Computed properties of NiIn2GeO6 (R3)

The starting structure is a calculated one from the Alexandria database (agm004947083).

Structure relaxed by PBEsol in our DFT code. Relaxed separately: the hybrid HSE06 (our DFT code) and the machine-learned potential PET-OMat-S.

Computing times, on virtual CPUs of a shared AMD EPYC server
Method | k-points | One run
PBEsol (our DFT code) | 7×7×7 | 1.7 min on 1 CPU
r2SCAN (our DFT code) | 7×7×7 | 76 s on 1 CPU
r2SCAN-L (VASP) | 7×7×7 | not given
Hartree-Fock (our DFT code) | 3×3×3 | 2.5 min on 1 CPU
HSE06 (our DFT code) | 7×7×7 | 2.1 min on 8 CPUs
HSE06 (VASP) | 6×6×6 | not given
PET-OMat-S | n/a | under 1 s on 1 CPU
PBEsol+DMFT (w2dynamics) | 8×8×8 | not given
One run is the wall time to compute the 10-atom cell from scratch, at fixed geometry with those k-points, plus any analysis of its bands, orbitals and charges, which differs between methods. HSE06 (VASP) takes its exact exchange from every second k-point along each axis. Semilocal runs correct the energies, forces and stresses of Hartree-Fock (our DFT code) for a coarse k-mesh, and a single run's time leaves them out. DMFT's k-points and times are for primitive cells, which can have fewer atoms, and one run covers its bands and all the iterations of its loop.

Bulk NiIn2GeO6 was computed with parallel spins. At its relaxed geometry under PBEsol, the lower of two antiparallel starts ends within 15 meV per magnetic atom, so the true order is left open.

The crystal is trigonal, R3 (No. 146, hexagonal axes), with a = 5.249 Å, c = 13.718 Å. Its sites are O 9b (0.0318, 0.6360, 0.2651), 9b (0.0487, 0.3332, 0.1037); Ni 3a (0, 0, 0.0008); Ge 3a (0, 0, 0.5059); In 3a (0, 0, 0.2174), 3a (0, 0, 0.7206). In has 6 O at 2.10 to 2.26 Å; Ni has 6 O at 2.01 to 2.16 Å; Ge has 6 O at 1.89 to 1.97 Å.

At 0 K, PBEsol finds no imaginary vibration at the zone centre.

Band gap (eV): PBEsol gives 0.59, HSE06 gives 3.21
Formation energy (eV/atom): PBEsol gives −1.436, HSE06 gives −1.595
Spin moment per atom (μB): PBEsol gives 0.20, HSE06 gives 0.20
Volume per atom (Å³): PBEsol gives 10.91, HSE06 gives 10.92, PET-OMat-S gives 11.41
Bulk modulus (GPa): PBEsol gives 169, PET-OMat-S gives 152
Harmonic-mean electron mass (m_e): HSE06 gives 0.253

In PBEsol the valence edge is mainly Ni d; the conduction edge is mainly In s and O s. Hartree-Fock typically makes a semiconductor's gap 5.9 eV too wide. Hartree-Fock in our DFT code disagrees on the band gap, giving 12.58 eV. Hartree-Fock in the program VASP has no result, as it failed a test of convergence. Dynamical mean-field theory (PBEsol+DMFT in w2dynamics; U = 8.9 eV and J = 0.93 eV on Ni d; a static U of 8 eV on O p) describes the paramagnet at 600 K. Such results depend on U and J, and a gap is typically 0.6 eV off. The paramagnet is an insulator, whose gap is set by a wide band with few states. It has a gap of about 3.0 eV and unscreened d moments of up to 1.9 μB.